TaFeAl10 (P312)

TaFeAl10 was built from TaMnAl10 (P312; itself made from WAl5 by substitution) by replacing Mn by Fe.

Method
We optimised the atoms and lattice with plane-wave PBEsol in GPAW, keeping the symmetry. For comparison we relaxed it with the machine-learned potential PET-OMat-S.

Computing times, on virtual CPUs of a shared server
Method | k-points | One run
PBEsol (GPAW) | 8×8×4 | 3.5 min on 2 CPUs
PET-OMat-S | n/a | under 1 s on 1 CPU
One run is the wall time to compute the 12-atom cell from scratch, at fixed geometry with those k-points, plus any analysis of its bands, orbitals and charges, which differs between methods.

The density of states is a broadened average over interpolated bands, and can be 20% or more from the value at the Fermi level itself. The properties listed below are for a state with no moment on Fe.

Structure
The crystal is trigonal (P312). Its primitive cell in fractional coordinates:
a, b, c = 4.871, 4.871, 8.805 Å; α, β, γ = 90°, 90°, 120°
Al 0 0 0.5
Al 0 0 0
Al 0.3333 0.6667 0.5
Al 0.6667 0.3333 0
Al 0.3387 0.3457 0.7566
Al 0.007 0.3457 0.2434
Al 0.3387 0.993 0.2434
Al 0.6543 0.993 0.7566
Al 0.007 0.6613 0.7566
Al 0.6543 0.6613 0.2434
Fe 0.3333 0.6667 0
Ta 0.6667 0.3333 0.5

Properties
Property | Method and value
Formation energy (eV/atom) | PBEsol gives −0.148, PET-OMat-S gives −0.127
Volume per atom (Å³) | PBEsol gives 15.08, PET-OMat-S gives 15.36
Bulk modulus (GPa) | PET-OMat-S gives 111
Density of states within 0.4 eV of E_F (states/eV per atom) | PBEsol gives 0.29

It has no band gap in PBEsol.

Stability
At 0 K, PET-OMat-S finds no imaginary vibration in a supercell of 48 atoms.